Relaxed structures: TiClI3

Hydrostatic pressure was applied to TiClI3. The atoms and the lattice relaxed at each pressure.

TiClI3 (P63mc), relaxed in HSE06+D3 (VASP):
{"group": "P6_3mc", "cell": {"a": 8.653, "c": 6.922}, "sites": [["Cl", "2b", "1/3", "2/3", 0.1851], ["I", "6c", 0.1749, 0.3498, 0.6235], ["Ti", "2b", "1/3", "2/3", 0.4978]]}

TiClI3 (P63mc), relaxed in rVV10 (our DFT code):
{"group": "P6_3mc", "cell": {"a": 8.298, "c": 6.649}, "sites": [["Cl", "2b", "1/3", "2/3", 0.1647], ["I", "6c", 0.1661, 0.3322, 0.6309], ["Ti", "2b", "1/3", "2/3", 0.496]]}

TiClI3 (P63mc), relaxed in r2SCAN+D3(BJ) (our DFT code):
{"group": "P6_3mc", "cell": {"a": 8.395, "c": 6.796}, "sites": [["Cl", "2b", "1/3", "2/3", 0.1763], ["I", "6c", 0.1695, 0.3389, 0.6267], ["Ti", "2b", "1/3", "2/3", 0.497]]}

TiClI3 (P63mc), relaxed in LDA (VASP):
{"group": "P6_3mc", "cell": {"a": 8.055, "c": 6.482}, "sites": [["Cl", "2b", "1/3", "2/3", 0.1638], ["I", "6c", 0.1643, 0.3285, 0.6307], ["Ti", "2b", "1/3", "2/3", 0.4974]]}

TiClI3 (P63mc), relaxed in optB88-vdW (SIESTA):
{"group": "P6_3mc", "cell": {"a": 8.323, "c": 6.661}, "sites": [["Cl", "2b", "1/3", "2/3", 0.1649], ["I", "6c", 0.167, 0.3339, 0.6312], ["Ti", "2b", "1/3", "2/3", 0.4948]]}

TiClI3 (P63mc), at 1.5 GPa, relaxed in HSE06+D3 (VASP):
{"group": "P6_3mc", "cell": {"a": 8.137, "c": 6.507}, "sites": [["Cl", "2b", "1/3", "2/3", 0.1624], ["I", "6c", 0.1666, 0.3332, 0.632], ["Ti", "2b", "1/3", "2/3", 0.4948]]}

TiClI3 (P63mc), at 1.5 GPa, relaxed in rVV10 (our DFT code):
{"group": "P6_3mc", "cell": {"a": 8.047, "c": 6.387}, "sites": [["Cl", "2b", "1/3", "2/3", 0.1473], ["I", "6c", 0.163, 0.326, 0.6379], ["Ti", "2b", "1/3", "2/3", 0.4922]]}

TiClI3 (P63mc), at 1.5 GPa, relaxed in r2SCAN+D3(BJ) (our DFT code):
{"group": "P6_3mc", "cell": {"a": 8.062, "c": 6.441}, "sites": [["Cl", "2b", "1/3", "2/3", 0.1547], ["I", "6c", 0.1648, 0.3297, 0.6352], ["Ti", "2b", "1/3", "2/3", 0.4931]]}

TiClI3 (P63mc), at 1.5 GPa, relaxed in LDA (VASP):
{"group": "P6_3mc", "cell": {"a": 7.833, "c": 6.21}, "sites": [["Cl", "2b", "1/3", "2/3", 0.145], ["I", "6c", 0.1615, 0.3231, 0.6383], ["Ti", "2b", "1/3", "2/3", 0.4934]]}

TiClI3 (P63mc), at 1.5 GPa, relaxed in optB88-vdW (SIESTA):
{"group": "P6_3mc", "cell": {"a": 8.065, "c": 6.397}, "sites": [["Cl", "2b", "1/3", "2/3", 0.1472], ["I", "6c", 0.1638, 0.3276, 0.6385], ["Ti", "2b", "1/3", "2/3", 0.4905]]}

TiClI3 (P63mc), at 3 GPa, relaxed in HSE06+D3 (VASP):
{"group": "P6_3mc", "cell": {"a": 7.906, "c": 6.3}, "sites": [["Cl", "2b", "1/3", "2/3", 0.1487], ["I", "6c", 0.1635, 0.327, 0.6376], ["Ti", "2b", "1/3", "2/3", 0.4918]]}

TiClI3 (P63mc), at 3 GPa, relaxed in rVV10 (our DFT code):
{"group": "P6_3mc", "cell": {"a": 7.884, "c": 6.252}, "sites": [["Cl", "2b", "1/3", "2/3", 0.1368], ["I", "6c", 0.1614, 0.3228, 0.6426], ["Ti", "2b", "1/3", "2/3", 0.4888]]}

TiClI3 (P63mc), at 3 GPa, relaxed in r2SCAN+D3(BJ) (our DFT code):
{"group": "P6_3mc", "cell": {"a": 7.876, "c": 6.277}, "sites": [["Cl", "2b", "1/3", "2/3", 0.1428], ["I", "6c", 0.1627, 0.3254, 0.6403], ["Ti", "2b", "1/3", "2/3", 0.4898]]}

TiClI3 (P63mc), at 3 GPa, relaxed in LDA (VASP):
{"group": "P6_3mc", "cell": {"a": 7.683, "c": 6.08}, "sites": [["Cl", "2b", "1/3", "2/3", 0.134], ["I", "6c", 0.16, 0.3201, 0.6432], ["Ti", "2b", "1/3", "2/3", 0.4898]]}

TiClI3 (P63mc), at 3 GPa, relaxed in optB88-vdW (SIESTA):
{"group": "P6_3mc", "cell": {"a": 7.892, "c": 6.262}, "sites": [["Cl", "2b", "1/3", "2/3", 0.136], ["I", "6c", 0.1621, 0.3243, 0.6436], ["Ti", "2b", "1/3", "2/3", 0.4865]]}

TiClI3 (P63mc), at 6 GPa, relaxed in HSE06+D3 (VASP):
{"group": "P6_3mc", "cell": {"a": 7.628, "c": 6.086}, "sites": [["Cl", "2b", "1/3", "2/3", 0.1311], ["I", "6c", 0.1606, 0.3211, 0.6455], ["Ti", "2b", "1/3", "2/3", 0.4858]]}

TiClI3 (P63mc), at 6 GPa, relaxed in rVV10 (our DFT code):
{"group": "P6_3mc", "cell": {"a": 7.647, "c": 6.098}, "sites": [["Cl", "2b", "1/3", "2/3", 0.1224], ["I", "6c", 0.1596, 0.3192, 0.6495], ["Ti", "2b", "1/3", "2/3", 0.4824]]}

TiClI3 (P63mc), at 6 GPa, relaxed in r2SCAN+D3(BJ) (our DFT code):
{"group": "P6_3mc", "cell": {"a": 7.624, "c": 6.098}, "sites": [["Cl", "2b", "1/3", "2/3", 0.1272], ["I", "6c", 0.1604, 0.3208, 0.6475], ["Ti", "2b", "1/3", "2/3", 0.4837]]}

TiClI3 (P63mc), at 6 GPa, relaxed in LDA (VASP):
{"group": "P6_3mc", "cell": {"a": 7.457, "c": 5.941}, "sites": [["Cl", "2b", "1/3", "2/3", 0.1189], ["I", "6c", 0.1585, 0.3169, 0.6506], ["Ti", "2b", "1/3", "2/3", 0.4824]]}

TiClI3 (P63mc), at 6 GPa, relaxed in optB88-vdW (SIESTA):
{"group": "P6_3mc", "cell": {"a": 7.642, "c": 6.109}, "sites": [["Cl", "2b", "1/3", "2/3", 0.1211], ["I", "6c", 0.1603, 0.3205, 0.651], ["Ti", "2b", "1/3", "2/3", 0.4794]]}
